Trigonal Li2GeWS6 from first principles

Li2GeWS6 was modelled from Li2GeMoS6 (R3; itself made from LiAsO3 by substitution) by replacing Mo by W.

Method
The geometry is from PBEsol (VASP, 520 eV cutoff) under symmetry constraints. Single-point runs followed with MS2 (GPAW). Values from the machine-learned potential PET-OMat-S follow a separate relaxation.

Computing times, on virtual CPUs of a shared server
Method | k-points | One run
PBEsol (VASP) | 6×6×6 | not given
MS2 (GPAW) | 6×6×6 | 3.1 min on 6 CPUs
PET-OMat-S | n/a | under 1 s on 1 CPU
One run is the wall time to compute the 10-atom cell from scratch, at fixed geometry with those k-points, plus any analysis of its bands, orbitals and charges, which differs between methods.

A machine-learned potential finds that this structure, once disturbed, distorts and gains at least 65 meV per atom. Spin-orbit coupling is left out of the properties listed below, though the crystal holds W. The formation energy's elemental references include the S8 molecule.

Structure
The crystal is trigonal (R3). Its primitive cell in extended XYZ format, in Å:
10
Lattice="3.072 1.7736 5.7531 -3.072 1.7736 5.7531 0 -3.5473 5.7531" pbc="T T T"
Li 0 0 2.344
Li 0 0 14.759
S 0.801 -1.854 10.159
S -2.006 0.234 10.159
S -1.276 -1.632 7.132
S -0.775 1.921 7.132
S 2.052 -0.289 7.132
S 1.205 1.621 10.159
Ge 0 0 6.156
W 0 0 11.163

Li has 6 S at 2.50 to 2.79 Å; Ge has 6 S at 2.29 to 2.56 Å; W has 6 S at 2.26 to 2.49 Å.

Properties
Property | PBEsol | PET-OMat-S | MS2
Band gap (eV) | 0.00 | n/a | 0.17
Formation energy (eV/atom) | −0.619 | −0.582 | n/a
Volume per atom (Å³) | 18.81 | 20.12 | n/a

It has no band gap in PBEsol.

Stability
At 0 K, PET-OMat-S finds it unstable, with imaginary vibration at the zone centre (down to 47i cm⁻¹).